Relaxed structures: KNa2P

One point defect at a time was put into KNa2P: P interstitial; He interstitial; F interstitial. The perfect cell has 32 atoms. Its lattice was held, and the atoms relaxed.

KNa2P (Pmmn), relaxed in r2SCAN:
{"group": "Pmmn", "origin": 2, "cell": {"a": 4.924, "b": 6.468, "c": 7.026}, "sites": [["K", "2a", 0.25, 0.25, 0.0626], ["Na", "4e", 0.25, 0.0235, 0.6164], ["P", "2b", 0.25, 0.75, 0.2852]]}

A neutral P interstitial in KNa2P (Pmmn), 32-atom cell, spin-polarized, relaxed in r2SCAN:
33
Lattice="-9.8487 0 0 4.9244 6.4684 7.0265 -4.9244 6.4684 -7.0265" pbc="T T T"
K -9.999 6.115 -6.443
K -4.774 6.115 -6.443
Na -12.311 8.431 -4.408
Na -7.387 4.643 -4.084
Na -12.311 4.658 -4.074
Na -9.94 8.197 -2.927
Na -4.833 8.197 -2.927
P -7.387 7.216 -2.666
Na -9.785 5.165 -2.44
Na -4.988 5.165 -2.44
P -2.462 6.731 -2.014
P -7.387 5.931 -0.932
K -7.387 2.77 -0.513
K -2.462 3.62 -0.55
K -7.387 9.443 -0.208
K -2.462 9.775 -0.217
K -4.593 6.6 0.685
K -0.331 6.6 0.685
Na -2.462 1.536 1.614
P -4.932 3.281 1.732
P 0.008 3.281 1.732
Na -7.387 4.846 1.804
P -4.912 9.638 2.427
P -0.012 9.638 2.427
Na -7.387 8.115 2.988
Na -2.462 4.065 3.149
Na -2.462 8.105 3.068
Na -5.133 5.07 4.149
Na 0.208 5.07 4.149
Na -4.982 7.936 4.803
Na 0.058 7.936 4.803
P -2.462 6.156 5.161
P 2.462 6.444 5.432

A neutral P interstitial in KNa2P (Pmmn), 32-atom cell, spin-polarized, relaxed in PBEsol:
33
Lattice="-9.8168 0 0 4.9084 6.3995 7.0135 -4.9084 6.3995 -7.0135" pbc="T T T"
K -9.98 6.023 -6.438
K -4.745 6.023 -6.438
Na -12.271 8.294 -4.42
Na -12.271 4.605 -4.063
Na -7.363 4.598 -4.106
Na -9.913 8.133 -2.901
Na -4.812 8.133 -2.901
P -7.363 7.163 -2.66
Na -9.747 5.1 -2.442
Na -4.979 5.1 -2.442
P -2.454 6.659 -1.986
P -7.363 5.845 -0.935
K -7.363 2.736 -0.507
K -2.454 3.632 -0.505
K -7.363 9.347 -0.213
K -2.454 9.666 -0.227
K -4.598 6.549 0.661
K -0.31 6.549 0.661
Na -2.454 1.458 1.572
P -4.916 3.246 1.711
P 0.007 3.246 1.711
Na -7.363 4.803 1.806
P -4.897 9.522 2.389
P -0.011 9.522 2.389
Na -7.363 7.999 2.971
Na -2.454 7.979 3.061
Na -2.454 3.997 3.162
Na -5.123 5.039 4.143
Na 0.214 5.039 4.143
Na -4.983 7.904 4.822
Na 0.074 7.904 4.822
P -2.454 6.084 5.189
P 2.454 6.394 5.476

A neutral He interstitial in KNa2P (Pmmn), 32-atom cell, relaxed in r2SCAN:
33
Lattice="-9.8487 0 0 4.9244 6.4684 7.0265 -4.9244 6.4684 -7.0265" pbc="T T T"
K -9.842 6.453 -6.569
K -4.931 6.453 -6.569
Na -12.311 4.671 -4.408
Na -7.387 4.662 -4.42
Na -12.311 8.234 -4.412
Na -7.387 8.244 -4.421
Na -9.841 4.982 -2.774
Na -4.932 4.982 -2.774
Na -9.841 7.926 -2.774
Na -4.932 7.926 -2.774
P -7.387 6.454 -2.148
P -2.462 6.454 -2.104
K -2.462 3.244 -0.464
K -7.387 3.266 -0.461
K -7.387 9.641 -0.46
K -2.462 9.663 -0.464
K -4.859 6.454 0.365
K -0.065 6.454 0.365
He -7.387 6.449 1.199
P -4.929 3.283 1.981
P 0.005 3.283 1.981
P -4.929 9.624 1.981
P 0.005 9.624 1.981
Na -2.462 4.7 2.724
Na -2.462 8.206 2.724
Na -7.387 4.669 2.786
Na -7.387 8.235 2.785
Na -4.913 4.997 4.361
Na -0.011 4.997 4.361
Na -4.914 7.911 4.362
Na -0.011 7.911 4.362
P -2.462 6.454 5.073
P 2.462 6.453 5.1

A neutral He interstitial in KNa2P (Pmmn), 32-atom cell, relaxed in PBEsol:
33
Lattice="-9.8168 0 0 4.9084 6.3995 7.0135 -4.9084 6.3995 -7.0135" pbc="T T T"
K -9.809 6.383 -6.562
K -4.916 6.383 -6.562
Na -12.271 4.646 -4.412
Na -7.363 4.635 -4.422
Na -12.271 8.12 -4.415
Na -7.363 8.133 -4.424
Na -9.808 4.912 -2.757
Na -4.917 4.912 -2.757
Na -9.808 7.86 -2.757
Na -4.917 7.86 -2.757
P -7.363 6.386 -2.122
P -2.454 6.386 -2.071
K -7.363 3.237 -0.454
K -2.454 3.211 -0.46
K -7.363 9.533 -0.454
K -2.454 9.559 -0.459
K -4.831 6.385 0.367
K -0.077 6.385 0.367
He -7.363 6.38 1.142
P -4.913 3.247 1.95
P 0.005 3.247 1.95
P -4.913 9.522 1.952
P 0.005 9.522 1.952
Na -2.454 4.662 2.711
Na -2.454 8.105 2.712
Na -7.363 4.623 2.786
Na -7.363 8.144 2.786
Na -4.895 4.926 4.363
Na -0.014 4.926 4.363
Na -4.895 7.846 4.366
Na -0.014 7.846 4.366
P -2.454 6.384 5.091
P 2.454 6.384 5.116

A neutral F interstitial in KNa2P (Pmmn), 32-atom cell, spin-polarized, relaxed in r2SCAN:
33
Lattice="-9.8487 0 0 4.9244 6.4684 7.0265 -4.9244 6.4684 -7.0265" pbc="T T T"
K -9.935 6.466 -6.519
K -4.838 6.466 -6.519
Na -7.387 4.672 -4.589
Na -7.387 8.229 -4.585
Na -12.311 4.528 -4.384
Na -12.311 8.308 -4.425
Na -9.824 4.991 -2.842
Na -4.949 4.991 -2.842
Na -9.836 7.922 -2.81
Na -4.937 7.922 -2.81
P -7.387 6.469 -2.379
P -2.462 6.441 -2.172
K -2.462 3.33 -0.485
K -2.462 9.573 -0.488
K -7.387 9.375 -0.41
K -7.387 3.742 -0.304
K -5.014 6.462 0.441
K 0.09 6.462 0.441
F -7.387 6.341 1.199
P -4.91 3.287 2.013
P -0.014 3.287 2.013
P -4.915 9.599 1.985
P -0.009 9.599 1.985
Na -7.387 7.957 2.634
Na -7.387 4.857 2.738
Na -2.462 4.701 2.769
Na -2.462 8.201 2.774
Na -4.93 4.982 4.428
Na 0.005 4.982 4.428
Na -4.937 7.955 4.431
Na 0.012 7.955 4.431
P -2.462 6.449 5.087
P 2.462 6.461 5.263

A neutral F interstitial in KNa2P (Pmmn), 32-atom cell, spin-polarized, relaxed in PBEsol (doubtful):
33
Lattice="-9.8168 0 0 4.9084 6.3995 7.0135 -4.9084 6.3995 -7.0135" pbc="T T T"
K -9.901 6.398 -6.516
K -4.824 6.398 -6.516
Na -7.363 4.659 -4.61
Na -7.363 8.115 -4.589
Na -12.271 4.526 -4.407
Na -12.271 8.205 -4.42
Na -9.787 4.913 -2.825
Na -4.938 4.913 -2.825
Na -9.795 7.852 -2.803
Na -4.93 7.852 -2.803
P -7.363 6.387 -2.353
P -2.454 6.373 -2.143
K -2.454 3.306 -0.481
K -2.454 9.457 -0.489
K -7.363 9.232 -0.393
K -7.363 3.661 -0.323
K -4.999 6.387 0.452
K 0.091 6.387 0.452
F -7.363 6.314 1.185
P -4.895 3.254 1.982
P -0.014 3.254 1.982
P -4.898 9.504 1.954
P -0.01 9.504 1.954
Na -7.363 4.819 2.727
Na -7.363 7.897 2.658
Na -2.454 4.667 2.763
Na -2.454 8.108 2.765
Na -4.912 4.904 4.437
Na 0.003 4.904 4.437
Na -4.918 7.883 4.429
Na 0.01 7.883 4.429
P -2.454 6.385 5.106
P 2.454 6.392 5.277
